Ag5CuIn2 (Pm)

This crystal was modelled from Ag5CuSn2 (Pm; itself made from Ag3Sn by substitution) by replacing Sn by In.

The geometry is from PBEsol (VASP, 500 eV cutoff) under symmetry constraints. Values from the machine-learned potential PET-MAD-S 1.6 follow a separate relaxation.

Computing times, on virtual CPUs of a shared server
Method | k-points | One run
PBEsol (VASP) | 7×7×6 | 3.5 min on 2 CPUs
LAK (VASP) | 7×7×6 | 7.5 min on 8 CPUs
PET-MAD-S 1.6 | n/a | under 1 s on 1 CPU
One run is the wall time to compute the 8-atom cell from scratch, at fixed geometry with those k-points, plus any analysis of its bands, orbitals and charges, which differs between methods.

The density of states is a broadened average over interpolated bands, and can be 20% or more from the value at the Fermi level itself.

Method | Formation energy (eV/atom) | Volume per atom (Å³) | Bulk modulus (GPa) | Density of states at E_F (states/eV per atom)
PBEsol | −0.034 | 17.08 | n/a | 0.32
PET-MAD-S 1.6 | −0.010 | 17.57 | 83 | n/a

It has no band gap in PBEsol.

At 0 K, PET-MAD-S 1.6 finds no imaginary vibration in a supercell of 64 atoms.

{"space_group": "Pm (No. 6)", "abc_angstrom": [4.993, 4.664, 5.868], "angles": [90, 90.43, 90], "sites": [["Cu", "1b", 0.8346, 0.5, 0.7511], ["Ag", "1b", 0.326, 0.5, 0.9967], ["Ag", "1a", 0.6751, 0, 0.5028], ["Ag", "1a", 0.1561, 0, 0.7488], ["Ag", "1a", 0.1719, 0, 0.2498], ["Ag", "1b", 0.8319, 0.5, 0.2505], ["In", "1a", 0.6726, 0, 0.9919], ["In", "1b", 0.3318, 0.5, 0.5085]]}